Tetragonal K3Co2Cl7 from first principles

K3Co2Cl7 was modelled from K3Mn2Cl7 (I4/mmm) by replacing Mn by Co.

Quantum ESPRESSO relaxed the cell in PBE, with GBRV 1.5 ultrasoft PBE pseudopotentials, cutoffs of 45 Ry for the orbitals and 360 Ry for the density, and Gaussian smearing of 0.1 eV. That geometry also served for LDA (VASP). A copy was also relaxed with the machine-learned potential PET-OMat-S.

Computing times, on virtual CPUs of a shared server
Method | k-points | One run
PBE (Quantum ESPRESSO) | 6×6×6 | 4.6 min on 16 CPUs
HSE06 (VASP) | 3×3×3 | not given
PET-OMat-S | n/a | under 1 s on 1 CPU
One run is the wall time to compute the 12-atom cell from scratch, at fixed geometry with those k-points, plus any analysis of its bands, orbitals and charges, which differs between methods.

PBE often misses the gap of magnetic compounds like this one. The spins were started parallel, and another order may lie lower.

Formation energy (eV/atom): PBE gives −1.245, PET-OMat-S gives −1.398
Spin moment per atom (μB): PBE gives 0.49, LDA gives 0.44
Volume per atom (Å³): PBE gives 25.08, PET-OMat-S gives 25.56
Bulk modulus (GPa): PET-OMat-S gives 26

It has no band gap in PBE, and the states at the Fermi level are mainly Co d. Local-orbital LDA in the program CP2K has no result, as it didn't converge within the allowed steps.

At 0 K, PET-OMat-S finds it unstable, with imaginary vibration in a supercell of 48 atoms (down to 33i cm⁻¹).

The crystal is tetragonal (I4/mmm). Its primitive cell in POSCAR format:
K3Co2Cl7
1.0
0 -4.8539 0
-4.8539 0 0
2.4269 -2.4269 -12.7724
Cl K Co
7 3 2
Direct
0.4041 0.0959 0.1918
0.9041 0.5959 0.1918
0.5959 0.9041 0.8082
0.0959 0.4041 0.8082
0.6943 0.3057 0.6115
0.5 0.5 0
0.3057 0.6943 0.3885
0 0 0
0.1818 0.8182 0.6364
0.8182 0.1818 0.3636
0.4004 0.5996 0.1993
0.5996 0.4004 0.8007